Trigonal La2YAl3O9 from first principles

This crystal was modelled from LaAlO3 (Pm-3m) by replacing 33.3% of the La by Y in an ordered pattern.

Structure relaxed by PBE in the program VASP. Also run on that structure: the hybrid HSE06@PBE (GPAW). Relaxed separately: the machine-learned potential SevenNet-0.

Computing times, on virtual CPUs of a shared server
Method | k-points | One run
PBE (VASP) | 5×5×4 | not given
HSE06@PBE (GPAW) | 3×3×2 | 3.7 min on 4 CPUs
SevenNet-0 | n/a | under 1 s on 1 CPU
One run is the wall time to compute the 15-atom cell from scratch, at fixed geometry with those k-points, plus any analysis of its bands, orbitals and charges, which differs between methods.

A machine-learned potential finds that this structure, once disturbed, distorts and gains at least 14 meV per atom.

Band gap (eV): PBE gives 3.23, HSE06@PBE gives 4.95
Formation energy (eV/atom): PBE gives −3.271, SevenNet-0 gives −3.299
Volume per atom (Å³): PBE gives 10.80, SevenNet-0 gives 10.81
Harmonic-mean electron mass (m_e): PBE gives 0.538
Harmonic-mean hole mass (m_e): PBE gives 0.86

In PBE the gap is indirect; the valence edge is mainly O p; the conduction edge is mainly Y d and La d.

At 0 K, SevenNet-0 finds it unstable, with imaginary vibration at the zone centre (down to 168i cm⁻¹).

The crystal is trigonal (P-3m1). Its primitive cell in fractional coordinates:
a, b, c = 5.347, 5.347, 6.541 Å; α, β, γ = 90°, 90°, 120°
O 0.6667 0.8333 0.1667
O 0.9961 0.498 0.4954
O 0.3372 0.1686 0.8379
O 0.8314 0.6628 0.8379
O 0.1667 0.3333 0.1667
O 0.502 0.0039 0.4954
O 0.1667 0.8333 0.1667
O 0.502 0.498 0.4954
O 0.8314 0.1686 0.8379
Al 0 0 0.0003
Al 0.3333 0.6667 0.333
Al 0.6667 0.3333 0.6667
Y 0.6667 0.3333 0.1667
La 0 0 0.4954
La 0.3333 0.6667 0.8379

Al has 6 O at 1.89 Å.